Relaxed structures from a DFT study of Sc on Hf's site in HfZrO4 (Cmmm)

They can include metastable forms and reference structures, such as a clean host or a free molecule. Learned potentials proposed many of the starting structures, and made any amorphous part.

A periodic cell (Hf11O48ScZr12, charge -1), relaxed in r2SCAN:
72
Lattice="6.855 -6.8707 0 -6.855 -6.8707 0 0 0 -9.7154" pbc="T T T"
O -1.353 -10.309 -9.714
Sc 6.854 -6.869 -9.714
O 0.011 -12.4 -8.054
Zr 0.001 -10.334 -8.099
O -3.433 -8.987 -8.096
O 3.428 -8.988 -8.095
O -0.004 -8.196 -8.098
Zr -3.459 -6.872 -8.112
Zr 3.443 -6.872 -8.11
O 0 -5.546 -8.098
O -3.436 -4.757 -8.097
O 3.422 -4.756 -8.096
Zr -0.001 -3.408 -8.098
O -0.003 -1.341 -8.056
O -1.353 -10.297 -6.477
O 1.348 -10.293 -6.474
O -4.773 -6.874 -6.469
O -2.084 -6.872 -6.482
Hf -0.005 -6.872 -6.486
O 2.076 -6.873 -6.479
O 4.764 -6.869 -6.473
Hf 6.85 -6.869 -6.499
Hf -3.43 -3.437 -6.479
O -1.353 -3.449 -6.477
O 1.347 -3.447 -6.475
Hf 3.425 -3.436 -6.479
O -0.004 -12.411 -4.859
Zr -0.005 -10.314 -4.859
O -3.435 -8.987 -4.859
O 3.431 -8.987 -4.859
O -0.005 -8.194 -4.858
Zr -3.415 -6.873 -4.862
Zr 3.412 -6.872 -4.859
O -0.004 -5.549 -4.859
O -3.437 -4.758 -4.86
O 3.428 -4.758 -4.859
Zr -0.005 -3.429 -4.859
O -0.006 -1.332 -4.859
O -1.354 -10.296 -3.244
O 1.346 -10.293 -3.244
Hf 3.422 -10.308 -3.24
O -4.77 -6.874 -3.249
O -2.086 -6.871 -3.238
Hf -0.003 -6.872 -3.232
O 2.077 -6.873 -3.239
O 4.764 -6.869 -3.248
Hf 6.852 -6.872 -3.219
O -1.355 -3.451 -3.244
O 1.346 -3.447 -3.243
Hf 3.424 -3.437 -3.24
O 0 -12.4 -1.663
O -0.009 -1.342 -1.663
Zr -0.004 -10.334 -1.618
O -3.43 -8.988 -1.622
O 3.428 -8.988 -1.623
O -0.007 -8.196 -1.621
Zr -3.451 -6.873 -1.611
Zr 3.448 -6.873 -1.608
O -0.004 -5.546 -1.619
O -3.436 -4.757 -1.621
O 3.424 -4.757 -1.622
Zr -0.005 -3.407 -1.621
O 1.347 -10.302 -0.002
Hf 3.425 -10.307 -0.002
O -4.754 -6.883 -0.004
O -2.085 -6.869 0
Hf -0.004 -6.87 -0.001
O 2.075 -6.874 -0.002
O 4.743 -6.869 0
O -1.353 -3.441 0
O 1.346 -3.435 -0.003
Hf 3.424 -3.437 -0.002

A periodic cell (Hf11O48ScZr12, charge +1), relaxed in r2SCAN:
72
Lattice="6.855 -6.8707 0 -6.855 -6.8707 0 0 0 -9.7154" pbc="T T T"
O -1.333 -10.356 -9.684
O -2.185 -6.868 -9.711
O 4.676 -6.835 -9.703
Hf -3.408 -3.42 -9.712
O -5.284 -6.304 -8.99
O 0.451 -12.524 -8.242
Zr 0.065 -10.208 -8.122
O 3.405 -8.959 -8.097
O -3.459 -8.938 -8.124
O -0.006 -8.188 -8.105
Zr 3.356 -6.851 -8.11
O -0.043 -5.575 -8.11
O -3.332 -4.715 -8.075
O 3.386 -4.74 -8.103
Zr 0 -3.448 -8.1
O -0.098 -1.388 -8.057
Zr -3.393 -6.82 -8.022
O -1.325 -10.398 -6.555
Hf -3.429 -10.292 -6.492
O 1.358 -10.303 -6.48
Hf 3.449 -10.275 -6.471
Hf 0.015 -6.854 -6.465
O 2.073 -6.864 -6.453
O -2.099 -6.842 -6.463
O 4.789 -6.806 -6.532
O -1.338 -3.456 -6.457
O 1.351 -3.455 -6.479
O -4.789 -6.913 -6.441
Hf -0.009 -0.149 -6.442
O 0.01 -12.459 -4.89
Zr -0.01 -10.362 -4.879
O -3.403 -8.969 -4.872
O -0.02 -8.229 -4.896
Zr -3.49 -6.849 -4.888
Zr 3.488 -6.844 -4.873
O -3.443 -4.747 -4.858
O 3.437 -4.738 -4.865
Zr -0.001 -3.492 -4.853
O 0.006 -1.361 -4.853
O 3.458 -8.958 -4.849
O 0.009 -5.586 -4.847
Hf -3.428 -10.289 -3.251
O 1.338 -10.313 -3.252
Hf 0.077 -6.961 -3.258
O -2.035 -6.876 -3.313
O 2.103 -6.881 -3.271
O 1.357 -3.469 -3.251
O -1.349 -10.315 -3.249
Hf 3.424 -10.283 -3.242
Hf -6.84 -6.857 -3.214
O -4.735 -6.86 -3.209
O 4.784 -6.859 -3.236
O -1.351 -3.472 -3.243
Zr -3.229 -6.845 -1.782
O -0.043 -5.593 -1.654
O 0.037 -1.379 -1.7
O -0.021 -12.455 -1.637
Zr -0.006 -10.393 -1.625
O 3.441 -8.972 -1.624
O -3.461 -8.929 -1.597
O -0.061 -8.221 -1.617
Zr 3.416 -6.851 -1.629
O -3.447 -4.776 -1.606
O 3.429 -4.736 -1.632
Zr 0.013 -3.472 -1.636
Sc 6.645 -7.071 -0.083
Hf -3.422 -10.302 -0.003
O 1.363 -10.273 -0.028
Hf -0.03 -6.863 -0.031
O 2.022 -6.862 -0.028
O 1.346 -3.452 -0.005
O -1.338 -3.424 -0.028

A periodic cell (Hf23O96ScZr24, charge -1), relaxed in r2SCAN:
144
Lattice="-13.71 0 0 -6.855 -6.8707 9.7154 -6.855 6.8707 9.7154" pbc="T T T"
O -8.927 0.001 0.001
Hf -6.855 0.001 0
O -4.782 0 -0.001
O -2.115 0.002 0.001
Sc 0.001 0.001 0
Zr -10.302 0.001 1.605
Zr -3.411 0 1.606
O -15.798 0.001 3.246
Hf -13.71 0.001 3.212
O -11.621 -0.001 3.247
O -8.932 0 3.24
Hf -6.855 0 3.243
O -4.777 0 3.241
Zr -13.71 -3.433 4.859
O -10.282 -2.113 4.855
O -3.427 -2.113 4.855
O -13.71 -1.328 4.868
O -6.855 -1.322 4.859
Zr -10.275 0 4.852
Zr -3.433 0 4.852
O -13.71 1.329 4.868
O -6.855 1.323 4.859
O -10.282 2.113 4.855
O -3.427 2.113 4.855
Zr -13.71 3.434 4.859
Hf -17.138 -3.432 6.476
O -15.057 -3.436 6.48
O -12.363 -3.436 6.48
Hf -10.281 -3.433 6.476
O -8.205 -3.421 6.468
O -5.504 -3.421 6.468
O -15.792 0 6.475
Hf -13.71 0.001 6.469
O -11.627 0 6.475
O -8.936 0 6.48
Hf -6.854 0.001 6.487
O -4.773 0 6.479
Hf -17.138 3.433 6.476
O -15.057 3.436 6.48
O -12.363 3.437 6.48
Hf -10.281 3.433 6.476
O -8.205 3.421 6.468
O -5.504 3.422 6.469
O -6.856 5.526 8.05
O -13.71 -5.546 8.095
O -6.853 -5.526 8.05
O -17.135 -4.751 8.094
O -10.284 -4.752 8.093
Zr -6.855 -3.461 8.096
Zr -13.71 -3.435 8.096
O -17.133 -2.111 8.096
O -10.285 -2.111 8.097
O -13.71 -1.323 8.098
O -6.855 -1.32 8.096
Zr -17.136 0 8.094
Zr -10.284 0 8.093
O -13.71 1.324 8.098
O -6.855 1.32 8.097
O -17.134 2.111 8.097
O -10.286 2.111 8.096
Zr -13.71 3.436 8.096
Zr -6.855 3.462 8.095
O -17.134 4.752 8.093
O -10.283 4.752 8.093
O -13.71 5.547 8.095
O -19.215 -3.431 9.715
Hf -17.14 -3.435 9.716
O -15.056 -3.434 9.716
O -12.364 -3.435 9.715
Hf -10.279 -3.436 9.716
O -8.204 -3.434 9.716
O -18.478 0 9.715
O -15.79 0 9.716
Hf -13.71 0 9.716
O -11.629 0 9.715
O -8.941 0 9.716
Hf -6.855 0.001 9.715
O -19.216 3.434 9.715
Hf -17.14 3.437 9.715
O -15.056 3.436 9.716
O -12.364 3.435 9.715
Hf -10.279 3.436 9.715
O -8.204 3.433 9.716
O -18.45 6.87 9.715
O -13.709 -5.546 11.336
O -17.137 -4.752 11.337
O -10.286 -4.752 11.338
Zr -20.564 -3.46 11.335
Zr -13.709 -3.435 11.335
O -17.133 -2.111 11.335
O -10.286 -2.111 11.334
O -20.564 -1.32 11.334
O -13.709 -1.323 11.333
Zr -17.136 0 11.337
Zr -10.284 0 11.337
O -20.564 1.321 11.334
O -13.71 1.324 11.333
O -17.134 2.111 11.334
O -10.286 2.111 11.334
Zr -13.709 3.436 11.335
Zr -20.564 3.462 11.335
O -17.135 4.752 11.338
O -10.284 4.752 11.338
O -13.709 5.547 11.336
O -20.562 -5.526 11.38
O -20.566 5.527 11.38
Hf -20.565 0.001 12.944
O -21.915 -3.422 12.962
O -19.214 -3.42 12.963
Hf -17.138 -3.432 12.955
O -15.057 -3.436 12.951
O -12.363 -3.435 12.951
Hf -10.281 -3.432 12.955
O -22.646 0 12.952
O -18.483 0.001 12.951
O -15.792 0.001 12.956
Hf -13.71 0 12.962
O -11.627 0 12.956
O -21.915 3.422 12.962
O -19.214 3.422 12.963
Hf -17.138 3.433 12.955
O -15.056 3.436 12.951
O -12.362 3.436 12.951
Hf -10.281 3.433 12.955
Zr -13.709 -3.433 14.572
O -23.992 -2.113 14.576
O -17.137 -2.113 14.576
O -20.565 -1.322 14.572
O -13.71 -1.328 14.563
Zr -23.986 0 14.579
Zr -17.144 0 14.579
O -20.565 1.323 14.572
O -13.709 1.329 14.563
O -23.992 2.113 14.576
O -17.137 2.113 14.576
Zr -13.709 3.434 14.572
O -22.642 0 16.191
Hf -20.564 0.001 16.188
O -18.487 0 16.191
O -15.798 0.001 16.184
Hf -13.709 0.001 16.219
O -11.621 0 16.185
Zr -24.009 0.001 17.825
Zr -17.118 0 17.826

A periodic cell (Hf23O96ScZr24, charge +1), relaxed in r2SCAN:
144
Lattice="-13.71 0 0 -6.855 -6.8707 9.7154 -6.855 6.8707 9.7154" pbc="T T T"
O -9.063 0.003 0.01
Hf -6.899 -0.004 0.009
Zr -3.487 -0.008 1.619
Zr -10.246 0.051 1.74
O -15.768 0.058 3.2
Hf -13.696 -0.146 3.288
O -11.623 -0.042 3.325
O -8.941 0.019 3.28
Hf -6.84 -0.001 3.255
O -4.78 -0.007 3.265
Zr -13.704 3.387 4.847
O -17.115 -2.112 4.853
O -10.273 -2.106 4.872
O -13.72 -1.36 4.885
O -6.863 -1.337 4.851
Zr -17.104 0.006 4.857
Zr -10.283 0.012 4.919
O -13.703 1.284 4.852
O -6.856 1.308 4.866
O -17.12 2.115 4.868
O -10.276 2.124 4.862
Zr -6.84 3.428 4.859
O -15.058 -3.462 6.483
O -12.36 -3.458 6.479
O -8.197 -3.454 6.478
Hf -17.142 -3.421 6.474
Hf -10.275 -3.434 6.478
O -5.506 -3.443 6.473
O -15.781 0.002 6.481
Hf -13.708 0.005 6.503
O -11.629 -0.004 6.506
O -8.923 -0.006 6.506
Hf -6.839 -0.042 6.478
O -4.755 -0.01 6.465
Hf -17.138 3.44 6.472
O -15.055 3.435 6.471
O -12.366 3.429 6.473
Hf -10.273 3.437 6.485
O -8.194 3.421 6.474
O -5.494 3.412 6.469
O -6.802 5.497 8.023
O -13.768 -5.576 8.083
O -6.858 -5.585 8.068
O -17.152 -4.779 8.107
O -10.284 -4.764 8.092
Zr -6.851 -3.517 8.095
Zr -13.698 -3.445 8.097
O -17.114 -2.114 8.097
O -10.264 -2.122 8.107
O -6.85 -1.351 8.102
O -13.71 -1.334 8.1
Zr -17.131 0.005 8.095
Zr -10.272 -0.006 8.112
O -13.714 1.317 8.103
O -6.834 1.3 8.085
O -17.131 2.132 8.096
O -10.281 2.11 8.102
Zr -13.71 3.424 8.095
Zr -6.846 3.405 8.086
O -17.179 4.81 8.112
O -10.289 4.763 8.099
O -13.767 5.544 8.097
Sc -7.054 6.688 9.633
O -9.033 -6.851 9.732
O -12.351 -3.456 9.712
Hf -10.264 -3.451 9.716
O -19.188 -3.414 9.698
Hf -17.108 -3.427 9.729
O -15.038 -3.437 9.712
O -18.476 0.008 9.709
O -15.79 0.006 9.716
Hf -13.711 -0.011 9.725
O -11.625 -0.009 9.718
O -8.918 -0.008 9.713
Hf -6.838 0.001 9.684
O -19.224 3.432 9.72
O -15.064 3.448 9.711
O -12.37 3.443 9.713
Hf -10.286 3.435 9.716
O -8.202 3.443 9.698
Hf -17.143 3.451 9.719
O -11.693 6.863 9.704
O -8.171 -3.509 9.754
O -18.989 -6.287 10.452
O -20.105 -5.652 11.212
O -13.745 -5.559 11.337
O -10.315 -4.771 11.331
Zr -13.689 -3.44 11.337
Zr -20.485 -3.34 11.315
O -17.141 -2.092 11.332
O -10.251 -2.124 11.334
O -20.537 -1.327 11.33
O -13.707 -1.333 11.33
Zr -17.142 0.022 11.328
Zr -10.26 -0.006 11.304
O -20.567 1.3 11.328
O -13.717 1.319 11.33
O -17.138 2.138 11.337
O -10.275 2.107 11.328
Zr -20.579 3.42 11.335
Zr -13.716 3.428 11.334
O -17.189 4.808 11.317
O -10.29 4.754 11.344
O -13.75 5.551 11.337
O -17.033 -4.717 11.375
O -20.65 5.486 11.391
O -21.869 -3.55 12.889
Hf -10.262 -3.458 12.943
O -22.642 -0.005 12.944
O -15.789 0 12.944
O -11.633 -0.004 12.909
O -15.067 3.445 12.948
O -12.342 -3.46 12.95
O -19.194 -3.433 12.959
Hf -17.104 -3.399 12.972
O -15.031 -3.411 12.961
Hf -20.554 0.009 12.958
O -18.477 0.002 12.958
Hf -13.722 -0.012 12.95
O -21.917 3.387 12.973
O -19.227 3.43 12.963
O -12.368 3.433 12.95
Hf -10.286 3.423 12.953
Hf -17.149 3.462 12.957
Zr -10.338 -0.003 14.491
O -23.972 -2.114 14.553
O -17.12 -2.095 14.594
O -20.565 -1.351 14.553
O -13.681 -1.331 14.559
Zr -17.102 0.013 14.566
O -20.548 1.294 14.579
O -13.696 1.314 14.557
O -17.134 2.122 14.562
O -10.296 2.103 14.576
Zr -20.571 3.382 14.583
Zr -13.716 3.422 14.57
O -22.608 -0.007 16.106
Hf -20.498 -0.044 16.179
O -18.476 -0.003 16.18
O -15.785 -0.002 16.202
Hf -13.694 0.001 16.196
O -11.588 0.004 16.195
Zr -23.807 0.023 17.635
Zr -17.154 0.003 17.811

A periodic cell (Hf11O48ScZr12, charge +1), relaxed in HSE06:
72
Lattice="6.855 -6.8707 0 -6.855 -6.8707 0 0 0 -9.7154" pbc="T T T"
O -1.319 -10.357 -9.685
O -2.212 -6.865 -9.708
O 4.671 -6.838 -9.705
Hf -3.41 -3.424 -9.713
O -5.299 -6.296 -9.006
O 0.46 -12.536 -8.253
Zr 0.066 -10.202 -8.125
O 3.403 -8.954 -8.099
O -3.463 -8.927 -8.122
O -0.012 -8.198 -8.106
Zr 3.364 -6.851 -8.109
O -0.043 -5.569 -8.107
O -3.335 -4.725 -8.071
O 3.389 -4.746 -8.106
Zr -0.001 -3.446 -8.104
O -0.098 -1.391 -8.073
Zr -3.394 -6.816 -8.016
O -1.31 -10.396 -6.558
Hf -3.427 -10.291 -6.493
O 1.346 -10.305 -6.488
Hf 3.45 -10.275 -6.471
Hf 0.018 -6.855 -6.464
O 2.087 -6.866 -6.457
O -2.111 -6.847 -6.468
O 4.783 -6.813 -6.529
O -1.324 -3.453 -6.458
O 1.34 -3.454 -6.481
O -4.766 -6.915 -6.432
Hf -0.002 -0.157 -6.448
O 0.014 -12.456 -4.893
Zr -0.008 -10.367 -4.883
O -3.402 -8.963 -4.87
O 3.458 -8.951 -4.851
O -0.016 -8.235 -4.892
Zr -3.482 -6.853 -4.881
Zr 3.488 -6.843 -4.874
O -3.44 -4.756 -4.858
O 3.439 -4.745 -4.867
Zr 0 -3.493 -4.855
O 0.01 -1.37 -4.855
O 0.009 -5.581 -4.848
Hf -3.427 -10.29 -3.251
O -1.336 -10.321 -3.254
O 1.326 -10.314 -3.255
Hf 0.08 -6.957 -3.251
O -2.053 -6.875 -3.291
O 2.114 -6.879 -3.267
O 1.344 -3.469 -3.251
Hf 3.424 -10.282 -3.242
Hf -6.84 -6.859 -3.212
O -4.721 -6.862 -3.212
O 4.771 -6.862 -3.238
O -1.337 -3.468 -3.244
Zr -3.239 -6.846 -1.773
O 0.036 -1.374 -1.674
O -0.026 -12.453 -1.634
Zr -0.006 -10.397 -1.629
O 3.441 -8.965 -1.623
O -3.462 -8.921 -1.602
O -0.064 -8.225 -1.616
Zr 3.419 -6.852 -1.627
O -0.047 -5.582 -1.649
O -3.453 -4.784 -1.61
O 3.428 -4.742 -1.631
Zr 0.012 -3.46 -1.633
Sc 6.639 -7.054 -0.078
Hf -3.423 -10.296 -0.003
O 1.349 -10.264 -0.029
Hf -0.029 -6.86 -0.031
O 2.035 -6.862 -0.025
O 1.335 -3.453 -0.006
O -1.328 -3.429 -0.027

A periodic cell (Hf11O48ScZr12, charge -1), relaxed in HSE06:
72
Lattice="6.855 -6.8707 0 -6.855 -6.8707 0 0 0 -9.7154" pbc="T T T"
O 0.002 -12.398 -8.067
Zr -0.002 -10.338 -8.096
O -3.432 -8.981 -8.096
O 3.426 -8.981 -8.097
O -0.004 -8.203 -8.098
Zr -3.461 -6.873 -8.115
Zr 3.448 -6.872 -8.113
O -0.002 -5.539 -8.098
O -3.437 -4.763 -8.097
O 3.423 -4.763 -8.097
Zr -0.002 -3.402 -8.097
O -0.005 -1.345 -8.067
O -1.342 -10.298 -6.475
O 1.335 -10.294 -6.474
Hf 3.424 -10.307 -6.478
O -4.758 -6.873 -6.471
O -2.098 -6.871 -6.481
Hf -0.004 -6.871 -6.485
O 2.09 -6.873 -6.48
O 4.751 -6.869 -6.473
Hf 6.851 -6.873 -6.503
O -1.343 -3.448 -6.476
O 1.335 -3.446 -6.475
Hf 3.424 -3.437 -6.478
O -0.003 -12.406 -4.859
Zr -0.004 -10.317 -4.858
O -3.433 -8.979 -4.859
O 3.43 -8.978 -4.859
O -0.006 -8.202 -4.859
Zr -3.42 -6.872 -4.859
Zr 3.414 -6.872 -4.859
O -0.004 -5.541 -4.859
O -3.435 -4.765 -4.859
O 3.427 -4.765 -4.859
Zr -0.004 -3.426 -4.86
O -0.005 -1.338 -4.858
O -1.343 -10.298 -3.244
O 1.336 -10.295 -3.244
Hf 3.423 -10.308 -3.241
O -4.759 -6.873 -3.245
O -2.096 -6.871 -3.237
Hf -0.001 -6.872 -3.233
O 2.091 -6.873 -3.238
O 4.752 -6.87 -3.246
O -1.342 -3.449 -3.244
O 1.334 -3.446 -3.243
Hf 3.423 -3.437 -3.241
Hf -0.002 -0.001 -3.215
O -0.001 -12.397 -1.652
O -0.007 -1.347 -1.653
Zr -0.004 -10.34 -1.623
O -3.43 -8.982 -1.622
O 3.428 -8.981 -1.622
O -0.005 -8.204 -1.621
Zr -3.455 -6.872 -1.608
Zr 3.453 -6.871 -1.606
O -0.003 -5.539 -1.621
O -3.435 -4.762 -1.622
O 3.425 -4.762 -1.622
Zr -0.004 -3.403 -1.62
O -1.339 -10.309 -0.001
O 1.333 -10.303 -0.002
O -4.746 -6.876 -0.003
O -2.097 -6.869 -0.001
Hf -0.005 -6.87 -0.002
O 2.088 -6.874 -0.003
O 4.737 -6.869 -0.001
Hf -3.43 -3.437 -0.002
O -1.341 -3.439 -0.001
O 1.334 -3.436 -0.002
Hf 3.424 -3.436 -0.001
Sc -0.002 -0.002 -0.001

A periodic cell (Hf11O48ScZr12, net moment 1 μB), relaxed in HSE06:
72
Lattice="6.855 -6.8707 0 -6.855 -6.8707 0 0 0 -9.7154" pbc="T T T"
O -4.764 -6.888 -9.701
O 4.758 -6.887 -9.701
O -1.334 -3.423 -9.694
O 1.326 -3.424 -9.695
O -0.003 -12.4 -8.067
Zr -0.004 -10.334 -8.098
O -3.422 -8.98 -8.098
O 3.415 -8.98 -8.098
O -0.004 -8.22 -8.097
Zr -3.439 -6.871 -8.117
Zr 3.431 -6.871 -8.116
O -0.003 -5.601 -8.101
O -3.425 -4.765 -8.096
O 3.417 -4.765 -8.096
Zr -0.004 -3.608 -8.101
O -0.004 -1.353 -8.07
Hf -3.425 -10.302 -6.481
O -1.337 -10.296 -6.469
O 1.33 -10.295 -6.469
Hf 3.417 -10.302 -6.48
O -4.786 -6.898 -6.496
O -2.097 -6.882 -6.476
Hf -0.004 -6.919 -6.463
O 2.09 -6.882 -6.476
O 4.778 -6.897 -6.496
O -1.332 -3.427 -6.501
O 1.325 -3.425 -6.502
Hf -0.004 -13.606 -6.409
O -3.443 -8.982 -4.858
O 3.436 -8.982 -4.858
Zr -3.419 -6.879 -4.854
Zr 3.413 -6.878 -4.854
O -0.002 -5.527 -4.883
O -3.437 -4.771 -4.87
O 3.429 -4.772 -4.87
Zr -0.003 -3.402 -4.862
O -0.004 -1.31 -4.868
O -0.003 -12.377 -4.822
Zr -0.004 -10.269 -4.846
O -0.004 -8.186 -4.835
O -1.345 -10.289 -3.244
O 1.337 -10.289 -3.244
O -4.763 -6.873 -3.247
O -2.101 -6.86 -3.24
O 2.094 -6.861 -3.24
O 4.756 -6.872 -3.247
Hf -0.003 -6.809 -3.232
Hf -3.429 -3.447 -3.241
O -1.334 -3.441 -3.245
O 1.327 -3.44 -3.244
Hf 3.421 -3.447 -3.24
Hf -0.003 -0.02 -3.2
O -0.003 -12.379 -1.672
O -0.004 -8.196 -1.65
Zr -0.004 -10.314 -1.63
O -3.441 -8.984 -1.625
O 3.435 -8.984 -1.625
Zr -3.462 -6.878 -1.609
Zr 3.455 -6.878 -1.609
O -0.004 -5.53 -1.597
O -3.433 -4.768 -1.615
O 3.425 -4.768 -1.615
Zr -0.004 -3.387 -1.618
O -0.004 -1.328 -1.632
Sc -0.003 -13.629 -0.064
Hf -3.425 -10.304 -0.003
O -1.337 -10.304 -0.005
O 1.33 -10.304 -0.005
Hf 3.417 -10.304 -0.002
O -2.094 -6.883 -0.009
Hf -0.003 -6.932 -0.029
O 2.087 -6.884 -0.009

A periodic cell (Hf11O48ScZr12, charge +1), relaxed in DD-RSH-CAM:
72
Lattice="6.855 -6.8707 0 -6.855 -6.8707 0 0 0 -9.7154" pbc="T T T"
O -1.314 -10.35 -9.687
O -2.225 -6.863 -9.709
O 4.66 -6.848 -9.707
O -5.318 -6.297 -8.98
O 0.458 -12.549 -8.242
Zr 0.066 -10.188 -8.126
O 3.404 -8.961 -8.101
O -3.464 -8.933 -8.124
O -0.009 -8.191 -8.108
Zr 3.364 -6.857 -8.111
O -0.037 -5.569 -8.106
O -3.343 -4.726 -8.072
O 3.397 -4.746 -8.105
Zr 0 -3.442 -8.102
O -0.1 -1.393 -8.068
Zr -3.397 -6.816 -8.009
O -1.305 -10.38 -6.552
Hf -3.427 -10.291 -6.495
O 1.341 -10.302 -6.489
Hf 3.45 -10.277 -6.471
Hf 0.022 -6.853 -6.462
O 2.093 -6.865 -6.46
O -2.114 -6.847 -6.473
O 4.774 -6.824 -6.526
O -1.321 -3.452 -6.458
O 1.336 -3.45 -6.48
O -4.765 -6.918 -6.426
Hf -0.003 -0.157 -6.446
O 0.007 -12.456 -4.889
Zr -0.006 -10.365 -4.883
O -3.404 -8.969 -4.869
O 3.452 -8.957 -4.851
O -0.01 -8.229 -4.891
Zr -3.48 -6.857 -4.882
Zr 3.486 -6.848 -4.872
O 0.011 -5.577 -4.853
O -3.44 -4.756 -4.86
O 3.441 -4.747 -4.871
Zr 0.001 -3.49 -4.854
O 0.008 -1.366 -4.854
Hf -3.425 -10.297 -3.252
O -1.33 -10.321 -3.253
O 1.321 -10.317 -3.253
Hf 0.083 -6.951 -3.256
O -2.051 -6.874 -3.295
O 2.118 -6.877 -3.265
O 1.342 -3.467 -3.251
Hf 3.423 -10.287 -3.244
Hf -6.841 -6.859 -3.21
O -4.719 -6.865 -3.218
O 4.765 -6.865 -3.238
O -1.333 -3.464 -3.247
Zr -3.233 -6.851 -1.783
O 0.029 -1.373 -1.674
O -0.03 -12.445 -1.643
Zr -0.007 -10.39 -1.628
O 3.439 -8.972 -1.625
O -3.45 -8.931 -1.606
O -0.056 -8.212 -1.618
Zr 3.418 -6.856 -1.627
O -0.04 -5.581 -1.648
O -3.445 -4.783 -1.613
O 3.43 -4.744 -1.63
Zr 0.011 -3.453 -1.639
Sc 6.638 -7.042 -0.075
Hf -3.424 -10.3 -0.003
O 1.346 -10.27 -0.027
Hf -0.02 -6.851 -0.032
O 2.039 -6.862 -0.024
O 1.33 -3.451 -0.009
Hf -3.408 -3.425 -0.001
O -1.322 -3.438 -0.026

A periodic cell (Hf11O48ScZr12, charge -1), relaxed in DD-RSH-CAM:
72
Lattice="6.855 -6.8707 0 -6.855 -6.8707 0 0 0 -9.7154" pbc="T T T"
O 0.001 -12.399 -8.066
Zr -0.002 -10.34 -8.096
O -3.432 -8.984 -8.096
O 3.425 -8.984 -8.097
O -0.004 -8.201 -8.098
Zr -3.459 -6.873 -8.115
Zr 3.447 -6.872 -8.113
O -0.002 -5.542 -8.097
O -3.437 -4.76 -8.096
O 3.423 -4.76 -8.097
Zr -0.002 -3.401 -8.097
O -0.005 -1.344 -8.066
O -1.338 -10.299 -6.474
O 1.33 -10.296 -6.474
Hf 3.424 -10.307 -6.478
O -4.752 -6.873 -6.473
O -2.102 -6.871 -6.479
Hf -0.004 -6.871 -6.484
O 2.094 -6.873 -6.478
O 4.746 -6.87 -6.474
Hf 6.851 -6.873 -6.504
O -1.338 -3.447 -6.475
O 1.33 -3.445 -6.474
Hf 3.423 -3.437 -6.478
O -0.003 -12.409 -4.86
Zr -0.004 -10.318 -4.858
O -3.432 -8.982 -4.859
O 3.429 -8.981 -4.859
O -0.006 -8.2 -4.859
Zr -3.422 -6.872 -4.858
Zr 3.415 -6.872 -4.859
O -0.004 -5.543 -4.859
O -3.434 -4.763 -4.86
O 3.426 -4.763 -4.859
Zr -0.004 -3.425 -4.86
O -0.005 -1.335 -4.858
O -1.338 -10.299 -3.245
O 1.331 -10.296 -3.244
Hf 3.424 -10.308 -3.241
O -4.753 -6.873 -3.244
O -2.1 -6.871 -3.239
Hf -0.001 -6.872 -3.234
O 2.095 -6.873 -3.239
O 4.746 -6.87 -3.245
O -1.337 -3.448 -3.244
O 1.33 -3.445 -3.244
Hf 3.423 -3.437 -3.241
Hf -0.002 -0.001 -3.213
O -0.002 -12.398 -1.653
O -0.007 -1.346 -1.655
Zr -0.004 -10.342 -1.623
O -3.43 -8.985 -1.622
O 3.428 -8.984 -1.622
O -0.005 -8.202 -1.621
Zr -3.454 -6.872 -1.608
Zr 3.451 -6.871 -1.606
O -0.003 -5.542 -1.621
O -3.434 -4.76 -1.622
O 3.425 -4.759 -1.622
Zr -0.004 -3.402 -1.621
O -1.334 -10.309 -0.002
O 1.328 -10.304 -0.002
O -4.737 -6.875 -0.003
O -2.1 -6.87 -0.001
Hf -0.005 -6.87 -0.002
O 2.091 -6.873 -0.003
O 4.728 -6.87 -0.001
Hf -3.43 -3.437 -0.002
O -1.336 -3.439 -0.001
O 1.329 -3.436 -0.002
Hf 3.424 -3.436 -0.001
Sc -0.002 -0.002 -0.002

A periodic cell (Hf11O48ScZr12, net moment 1 μB), relaxed in DD-RSH-CAM:
72
Lattice="6.855 -6.8707 0 -6.855 -6.8707 0 0 0 -9.7154" pbc="T T T"
O -4.756 -6.881 -9.703
O 4.749 -6.88 -9.703
O -1.329 -3.435 -9.693
O 1.321 -3.436 -9.693
O -0.003 -12.397 -8.066
Zr -0.004 -10.331 -8.1
O -3.425 -8.982 -8.098
O 3.418 -8.982 -8.098
O -0.004 -8.218 -8.096
Zr -3.444 -6.872 -8.114
Zr 3.437 -6.872 -8.113
O -0.003 -5.608 -8.101
O -3.425 -4.763 -8.096
O 3.417 -4.763 -8.096
Zr -0.004 -3.623 -8.101
O -0.004 -1.356 -8.081
Hf -3.428 -10.302 -6.481
O -1.333 -10.3 -6.469
O 1.325 -10.299 -6.469
Hf 3.421 -10.302 -6.481
O -4.783 -6.889 -6.493
O -2.101 -6.883 -6.475
Hf -0.004 -6.923 -6.461
O 2.094 -6.883 -6.475
O 4.776 -6.889 -6.493
O -1.328 -3.437 -6.503
O 1.321 -3.435 -6.504
Hf -0.003 -13.6 -6.409
O -3.441 -8.983 -4.858
O 3.434 -8.983 -4.858
Zr -3.42 -6.878 -4.856
Zr 3.413 -6.877 -4.856
O -0.003 -5.531 -4.882
O -3.436 -4.767 -4.868
O 3.428 -4.767 -4.868
Zr -0.004 -3.399 -4.869
O -0.004 -1.304 -4.872
O -0.003 -12.378 -4.824
Zr -0.004 -10.265 -4.845
O -0.004 -8.185 -4.835
O -1.34 -10.29 -3.244
O 1.332 -10.289 -3.244
O -4.759 -6.873 -3.245
O -2.105 -6.86 -3.243
O 2.098 -6.86 -3.242
O 4.752 -6.872 -3.245
Hf -0.003 -6.809 -3.232
Hf -3.427 -3.444 -3.241
O -1.326 -3.436 -3.245
O 1.319 -3.435 -3.245
Hf 3.42 -3.444 -3.24
Hf -0.003 -0.027 -3.201
O -0.003 -12.383 -1.673
Zr -0.004 -10.315 -1.63
O -3.441 -8.986 -1.624
O 3.435 -8.986 -1.625
O -0.004 -8.195 -1.65
Zr -3.46 -6.877 -1.608
Zr 3.453 -6.877 -1.608
O -0.004 -5.535 -1.598
O -3.433 -4.764 -1.617
O 3.426 -4.764 -1.617
Zr -0.004 -3.383 -1.612
O -0.004 -1.321 -1.63
Sc -0.004 -13.622 -0.064
Hf -3.427 -10.303 -0.001
O -1.333 -10.305 -0.006
O 1.326 -10.305 -0.006
Hf 3.42 -10.303 -0.001
O -2.099 -6.884 -0.005
Hf -0.004 -6.936 -0.031
O 2.092 -6.885 -0.005
